HfZrCoP (P-1)

This crystal was derived from Zr2CoP (P21/m) by making a 2 + 2 superlattice of Zr and Hf (010) planes (on the ordered crystal's own axes).

Method
PBE: plane-wave DFT (VASP), gave the structure
MACE-MPA-0: machine-learned potential, relaxed for itself

Computing times, on virtual CPUs of a shared server
Method | k-points | One run
PBE (VASP) | 6×4×4 | 3.5 min on 8 CPUs
MACE-MPA-0 | n/a | under 1 s on 1 CPU
One run is the wall time to compute the 16-atom cell from scratch, at fixed geometry with those k-points, plus any analysis of its bands, orbitals and charges, which differs between methods.

The density of states is a broadened average over interpolated bands, and can be 20% or more from the value at the Fermi level itself. The properties listed below are for a state with no moment on Co. The formation energy's elemental references include orthorhombic P.

Structure
{"space_group": "P-1 (No. 2)", "abc_angstrom": [5.22, 7.236, 7.406], "angles": [89.99, 70.02, 89.99], "sites": [["P", "2i", 0.1388, 0.6232, 0.2101], ["P", "2i", 0.1417, 0.1267, 0.2107], ["Co", "2i", 0.3573, 0.3765, 0.2905], ["Co", "2i", 0.6448, 0.1267, 0.7088], ["Hf", "2i", 0.227, 0.6237, 0.5635], ["Zr", "2i", 0.2253, 0.1263, 0.5651], ["Hf", "2i", 0.7041, 0.6241, 0.0817], ["Zr", "2i", 0.7083, 0.126, 0.0794]]}

Properties
Property | Method and value
Formation energy (eV/atom) | PBE gives −0.949, MACE-MPA-0 gives −0.945
Volume per atom (Å³) | PBE gives 16.43, MACE-MPA-0 gives 16.28
Bulk modulus (GPa) | MACE-MPA-0 gives 138
Density of states within 0.4 eV of E_F (states/eV per atom) | PBE gives 0.80

It has no band gap in PBE, and the states at the Fermi level are mainly Co d, Zr d and Hf d.

Stability
At 0 K, MACE-MPA-0 finds no imaginary vibration in a supercell of 32 atoms.